Relaxed structures: Re2MoO9

In Re2MoO9, one O atom in 18 (site 4 of 4) was replaced by N or P. All runs used one cell of 24 atoms, in which the atoms and the lattice relaxed.

Re2MoO9 (Cmmm), relaxed in PBEsol (VASP):
{"group": "Cmmm", "cell": {"a": 7.343, "b": 12.783, "c": 3.773}, "sites": [["Mo", "2b", 0, 0.5, 0], ["O", "2c", 0, 0.5, 0.5], ["O", "4f", 0.25, 0.25, 0.5], ["O", "4i", 0, 0.215, 0], ["O", "8p", 0.1782, 0.3912, 0], ["Re", "4e", 0.25, 0.25, 0]]}

N substituting for O (site 4 of 4) in Re2MoO9 (Cmmm), 1 in 18, relaxed in PBEsol (VASP):
{"group": "Cmmm", "cell": {"a": 7.342, "b": 12.822, "c": 7.565}, "sites": [["Mo", "4l", 0, 0.5, 0.2454], ["N", "2b", 0, 0.5, 0], ["O", "2c", 0, 0.5, 0.5], ["O", "4e", 0.25, 0.25, 0], ["O", "4f", 0.25, 0.25, 0.5], ["O", "8n", 0, 0.2145, 0.2504], ["O", "16r", 0.1786, 0.3892, 0.2501], ["Re", "8m", 0.25, 0.25, 0.2503]]}

P substituting for O (site 4 of 4) in Re2MoO9 (Cmmm), 1 in 18, relaxed in PBEsol (VASP):
{"group": "Cmmm", "cell": {"a": 7.328, "b": 12.835, "c": 7.908}, "sites": [["Mo", "4l", 0, 0.5, 0.2708], ["O", "2c", 0, 0.5, 0.5], ["O", "4e", 0.25, 0.25, 0], ["O", "4f", 0.25, 0.25, 0.5], ["O", "8n", 0, 0.2152, 0.2507], ["O", "16r", 0.1796, 0.389, 0.2608], ["P", "2b", 0, 0.5, 0], ["Re", "8m", 0.25, 0.25, 0.2526]]}
